Hexagonal Y3Au2Cd3 from first principles

Y3Au2Cd3 was built from Y3Au2Ag3 (P-62m) by replacing Ag by Cd.

Structure relaxed by r2SCAN in the program VASP. Also run on that structure: the hybrid HSE06 (VASP) and RPA@r2SCAN (VASP). Relaxed separately: PBEsol (VASP).

Computing times, on virtual CPUs of a shared AMD EPYC server
Method | k-points | One run
r2SCAN (VASP) | 6×6×9 | not given
r2SCAN (GPAW) | 6×6×9 | 6.3 min on 8 CPUs
PBEsol (VASP) | 6×6×9 | not given
SCAN (VASP) | 6×6×9 | not given
HSE06 (VASP) | 6×6×8 | not given
RPA@r2SCAN (VASP) | n/a | not given
One run is the wall time to compute the 8-atom cell from scratch, at fixed geometry with those k-points, plus any analysis of its bands, orbitals and charges, which differs between methods. HSE06 (VASP) takes its exact exchange from every second k-point along each axis. The RPA's time for a cell covers about twenty starts of its program, on the primitive cell and several k-meshes, which count as one run.

The RPA's numerical error is about 5 meV per atom in a crystal with a clear gap and 15 in one without, or at times three times that, so it doesn't resolve smaller differences. HSE06 tends to make a metal's bands too wide and its moments too large, so a GGA is often nearer to measurement. The density of states is a broadened average over interpolated bands, and can be 20% or more from the value at the Fermi level itself.

data_Y3Au2Cd3
_symmetry_space_group_name_H-M 'P-62m'
_symmetry_Int_Tables_number 189
_cell_length_a 7.731
_cell_length_b 7.731
_cell_length_c 3.714
_cell_angle_alpha 90
_cell_angle_beta 90
_cell_angle_gamma 120
loop_
_atom_site_label
_atom_site_fract_x
_atom_site_fract_y
_atom_site_fract_z
Y1 0 0.5843 0
Cd1 0 0.2245 0.5
Au1 0.3333 0.6667 0.5

Formation energy (eV/atom): r2SCAN gives −0.662, PBEsol gives −0.613, RPA@r2SCAN gives −0.605
Volume per atom (Å³): r2SCAN gives 24.03, PBEsol gives 23.20
Density of states at E_F (states/eV per atom): r2SCAN gives 0.80, HSE06 gives 0.67, PBEsol gives 0.81

It has no band gap in r2SCAN. It has none in HSE06 either.

At 0 K, the machine-learned potential PET-OMat-S finds no imaginary vibration in a supercell of 16 atoms.